Relaxed structures: Sr3As2

In Sr3As2, one As atom in 12 was replaced by C or Ge. All runs used one cell of 30 atoms, in which the atoms and the lattice relaxed.

C substituting for As in Sr3As2 (P-3m1), 1 in 12, spin-polarized, relaxed in PBEsol (VASP):
{"group": "P31m", "cell": {"a": 8.915, "c": 13.635}, "sites": [["As", "1a", 0, 0, 0.893], ["As", "2b", "1/3", "2/3", 0.3946], ["As", "2b", "1/3", "2/3", 0.8895], ["As", "3c", 0, 0.667, 0.1097], ["As", "3c", 0, 0.6738, 0.6027], ["C", "1a", 0, 0, 0.3649], ["Sr", "1a", 0, 0, 0.1742], ["Sr", "1a", 0, 0, 0.6651], ["Sr", "2b", "1/3", "2/3", 0.1662], ["Sr", "2b", "1/3", "2/3", 0.656], ["Sr", "3c", 0, 0.3301, 0.0036], ["Sr", "3c", 0, 0.3415, 0.4949], ["Sr", "3c", 0, 0.6656, 0.8413], ["Sr", "3c", 0, 0.6908, 0.3446]]}

Ge substituting for As in Sr3As2 (P-3m1), 1 in 12, spin-polarized, relaxed in PBEsol (VASP):
{"group": "P31m", "cell": {"a": 9.083, "c": 13.341}, "sites": [["As", "1a", 0, 0, 0.8958], ["As", "2b", "1/3", "2/3", 0.3944], ["As", "2b", "1/3", "2/3", 0.8921], ["As", "3c", 0, 0.3299, 0.607], ["As", "3c", 0, 0.334, 0.1054], ["Ge", "1a", 0, 0, 0.3927], ["Sr", "1a", 0, 0, 0.1574], ["Sr", "1a", 0, 0, 0.6614], ["Sr", "2b", "1/3", "2/3", 0.1563], ["Sr", "2b", "1/3", "2/3", 0.6538], ["Sr", "3c", 0, 0.3344, 0.8448], ["Sr", "3c", 0, 0.3363, 0.3433], ["Sr", "3c", 0, 0.6659, 0.4989], ["Sr", "3c", 0, 0.6673, 0.0004]]}
